Tetragonal HfPd2Si2 from first principles

This crystal was derived from HfNi2Si2 (I4/mmm) by replacing Ni by Pd.

Method
Structure relaxed by PBEsol in the program VASP. Relaxed separately: the machine-learned potential PET-OMAD-S and LDA (Quantum ESPRESSO).

Computing times, on virtual CPUs of a shared Intel Xeon server
Method | k-points | One run
PBEsol (VASP) | 11×11×11 | not given
LDA (Quantum ESPRESSO) | 11×11×11 | 2.2 min on 4 CPUs
PET-OMAD-S | n/a | under 1 s on 1 CPU
One run is the wall time to compute the 5-atom cell from scratch, at fixed geometry with those k-points, plus any analysis of its bands, orbitals and charges, which differs between methods.

The density of states is a broadened average over interpolated bands, and can be 20% or more from the value at the Fermi level itself.

Structure
The crystal is tetragonal (I4/mmm). Its primitive cell in extended XYZ format, in Å:
5
Lattice="-3.8853 0 0 0 3.8853 0 1.9426 -1.9426 -5.0939" pbc="T T T"
Si -1.943 1.943 -1.124
Si 0 0 -3.97
Pd -1.943 0 -2.547
Pd 0 1.943 -2.547
Hf 0 0 0

Stability
At 0 K, PBEsol finds it unstable against strain.

Properties
Formation energy (eV/atom): PBEsol gives −0.772, LDA gives −0.772
Volume per atom (Å³): PBEsol gives 15.38, PET-OMAD-S gives 15.32, LDA gives 15.07
Density of states at E_F (states/eV per atom): PBEsol gives 0.49, LDA gives 0.49
Highest phonon at Γ (cm⁻¹): PBEsol gives 552, PET-OMAD-S gives 567

It has no band gap in PBEsol, and the states at the Fermi level are mainly Pd d and Hf d.